Relaxed structures: VNbO4

The amount of Sn in VNbO4 was varied, by putting it in place of one Nb atom in cells of 54 and 30 atoms. In each cell the atoms and the lattice relaxed.

VNbO4 (I-4m2), spin-polarized, relaxed in HSE06:
{"group": "I-4m2", "cell": {"a": 3.882, "c": 9.603}, "sites": [["Nb", "2c", 0, 0.5, 0.25], ["O", "4e", 0, 0, 0.284], ["O", "4f", 0, 0.5, 0.0434], ["V", "2b", 0, 0, 0.5]]}

Sn substituting for Nb in VNbO4 (I-4m2), 11.1% Sn, spin-polarized, relaxed in r2SCAN:
{"group": "I-4m2", "cell": {"a": 11.61, "c": 9.779}, "sites": [["Nb", "8g", 0.1669, 0.1669, 0.5], ["Nb", "8i", 0, 0.3322, 0.9976], ["O", "4e", 0, 0, 0.2114], ["O", "4f", 0, 0.5, 0.5402], ["O", "8i", 0, 0.1654, 0.5364], ["O", "8i", 0, 0.1709, 0.9564], ["O", "8i", 0, 0.3289, 0.2053], ["O", "8i", 0, 0.335, 0.7932], ["O", "16j", 0.1643, 0.3334, 0.4605], ["O", "16j", 0.1661, 0.1707, 0.7043], ["Sn", "2a", 0, 0, 0], ["V", "2d", 0, 0.5, 0.75], ["V", "8h", 0.1655, 0.3345, 0.25], ["V", "8i", 0, 0.1648, 0.7478]]}

Sn substituting for Nb in VNbO4 (I-4m2), 11.1% Sn, spin-polarized, relaxed in PBEsol:
{"group": "I-4m2", "cell": {"a": 11.558, "c": 9.712}, "sites": [["Nb", "8g", 0.1665, 0.1665, 0.5], ["Nb", "8i", 0, 0.3333, 0.9996], ["O", "4e", 0, 0, 0.2146], ["O", "4f", 0, 0.5, 0.543], ["O", "8i", 0, 0.1666, 0.5392], ["O", "8i", 0, 0.1709, 0.9512], ["O", "8i", 0, 0.3325, 0.2079], ["O", "8i", 0, 0.3352, 0.7926], ["O", "16j", 0.1658, 0.3337, 0.4576], ["O", "16j", 0.1664, 0.1686, 0.7064], ["Sn", "2a", 0, 0, 0], ["V", "2d", 0, 0.5, 0.75], ["V", "8h", 0.1662, 0.3338, 0.25], ["V", "8i", 0, 0.1653, 0.749]]}

Sn substituting for Nb in VNbO4 (I-4m2), 20% Sn, spin-polarized, relaxed in r2SCAN:
{"group": "I-4", "cell": {"a": 8.643, "c": 9.803}, "sites": [["Nb", "8g", 0.0999, 0.2998, 0.9995], ["O", "4e", 0, 0, 0.2897], ["O", "4f", 0, 0.5, 0.0397], ["O", "8g", 0.0956, 0.2989, 0.7939], ["O", "8g", 0.1, 0.8014, 0.9608], ["O", "8g", 0.1026, 0.3, 0.205], ["O", "8g", 0.1034, 0.7947, 0.545], ["Sn", "2b", 0, 0, 0.5], ["V", "2c", 0, 0.5, 0.25], ["V", "8g", 0.0995, 0.8014, 0.7488]]}

Sn substituting for Nb in VNbO4 (I-4m2), 20% Sn, spin-polarized, relaxed in PBEsol:
{"group": "I-4", "cell": {"a": 8.605, "c": 9.799}, "sites": [["Nb", "8g", 0.0992, 0.2998, 0.999], ["O", "4e", 0, 0, 0.2876], ["O", "4f", 0, 0.5, 0.0433], ["O", "8g", 0.0953, 0.2999, 0.7942], ["O", "8g", 0.1001, 0.802, 0.9583], ["O", "8g", 0.1035, 0.3017, 0.2049], ["O", "8g", 0.1039, 0.795, 0.5494], ["Sn", "2b", 0, 0, 0.5], ["V", "2c", 0, 0.5, 0.25], ["V", "8g", 0.1001, 0.8022, 0.7496]]}
